Magnetic moments of Sr3Co2O5F2 (I4/mmm)

The starting structure is that of Ba3In2O5F2 (I4/mmm), with In replaced by Co, and Ba replaced by Sr.

VASP relaxed the atoms and the lattice in PBE+U, with PBE PAW potentials (O, F, Co, Sr_sv), a 520 eV cutoff, Gaussian smearing of 0.05 eV, U = 3.32 eV on Co d and 6×6×6 k-points along the computed cell's own vectors. r2SCAN was run once at that geometry, with no U, from the same starting spins. The spins are collinear and spin–orbit coupling is left out, so no moment has an orbital part. An atom's moment is the part within a sphere round it, so the atoms' moments needn't add up to the cell's. In a test, such moments on V to Ni lay typically 0.2 to 0.4 μB from measured ordered moments. In a test, a search of spin orders like the one below ended with antiparallel spins for three in four known antiferromagnets, and with parallel ones for seven in eight ferromagnets.

Computing times, on virtual CPUs of a shared server
Method | k-points | Work | Runs | Total CPU time
PBE+U (VASP) | 6×6×6 | 1 cell of 12 atoms, relaxed | 16 | 50 h
r2SCAN (VASP) | 6×6×6 | 1 cell of 12 atoms, fixed geometry | 1 | 60 min
A total includes any relaxation, mostly from another method's geometry, and further runs for band edges, spin states, other properties or references, whose cells and meshes can differ.

In a metal, r2SCAN tends to overstate moments. The PBE+U formation energy is against the pure elements, each relaxed by the same method but with no U on Co. It includes the fitted corrections of Wang et al. (2021) that the Materials Project uses: −0.687 eV for each O, −0.462 eV for each F and −1.638 eV for each Co. In a test on known compounds, such values lay typically 0.05 eV per atom from measured enthalpies, and over 0.18 in one case of ten. It doesn't show whether the crystal is stable against other compounds.

Net spin moment of the 12-atom cell: PBE+U gives 4.00 μB, r2SCAN gives 7.00 μB
Formation energy: PBE+U gives −2.618 eV/atom
Volume: PBE+U gives 13.35 Å³ per atom

In PBE+U the state given has parallel spins, and no gap or one of under 0.1 eV. Its spins started with sizes of 4 μB on Co. The crystal was first relaxed from a start with parallel spins, and two other patterns of signs were then tried at that geometry. The first state is the one given. The nearest other had antiparallel spins that cancel, and lay within 1 meV per atom of Co of it, above or below. So small a difference leaves the true order open. The relaxation kept the symmetry of the atoms and their starting spins. Any distortions of under 0.02 Å were then averaged out. r2SCAN reached another spin state than PBE+U did.

The crystal is tetragonal, I4/mmm (No. 139), with a = 3.810 Å, c = 22.071 Å. These and the sites are of the conventional cell, and the computed one has 12 atoms.

Element | Site | Position | Spin moment in PBE+U (μB) | Spin moment in r2SCAN (μB)
O | 8g | 0, 1/2, 0.1000 | −0.02 | 0.22
O | 2a | 0, 0, 0 | −0.16 | 0.33
F | 4e | 0, 0, 0.2101 | 0.01 | 0.01
Co | 4e | 0, 0, 0.0882 | 2.07 | 2.79
Sr | 2b | 0, 0, 1/2 | 0.00 | −0.01
Sr | 4e | 0, 0, 0.3252 | 0.00 | 0.00